Computed properties of WFeCo4Al2 (R-3m)

This crystal was built from CrFeCo4Al2 (R-3m) by replacing Cr by W.

We optimised the atoms and lattice with plane-wave r2SCAN in VASP, keeping the symmetry. For comparison we relaxed it with PBEsol (VASP) and the machine-learned potential MACE-MPA-0.

Computing times, on virtual CPUs of a shared Intel Xeon server
Method | k-points | One run
r2SCAN (VASP) | 11×11×11 | 5.7 min on 16 CPUs
PBEsol (VASP) | 11×11×11 | 3.5 min on 8 CPUs
LAK (VASP) | 11×11×11 | 9.3 min on 12 CPUs
MACE-MPA-0 | n/a | under 1 s on 1 CPU
One run is the wall time to compute the 8-atom cell from scratch, at fixed geometry with those k-points, plus any analysis of its bands, orbitals and charges, which differs between methods.

The density of states is a broadened average over interpolated bands, and can be 20% or more from the value at the Fermi level itself. The spins were started parallel, and another order may lie lower.

Property | r2SCAN | PBEsol | MACE-MPA-0
Formation energy (eV/atom) | −0.326 | −0.265 | −0.264
Spin moment per atom (μB) | 1.00 | 0.93 | n/a
Volume per atom (Å³) | 12.03 | 11.81 | 12.12
Bulk modulus (GPa) | n/a | n/a | 238
Density of states at E_F (states/eV per atom) | 0.31 | 0.88 | n/a

It has no band gap in r2SCAN.

At 0 K, MACE-MPA-0 finds no imaginary vibration in a supercell of 32 atoms.

The crystal is trigonal (R-3m). Its primitive cell in JSON:
{"lattice_angstrom": [[4.0865, 0.0, 0.0], [-2.0433, -3.5391, 0.0], [0.0, 2.3594, -6.6556]], "species": ["Al", "Al", "W", "Fe", "Co", "Co", "Co", "Co"], "fractional": [[0.2486, 0.4973, 0.7459], [0.7514, 0.5027, 0.2541], [0.0, 0.0, 0.0], [0.5, 0.0, 0.5], [0.6237, 0.2474, 0.8711], [0.1257, 0.2513, 0.377], [0.8743, 0.7487, 0.623], [0.3763, 0.7526, 0.1289]]}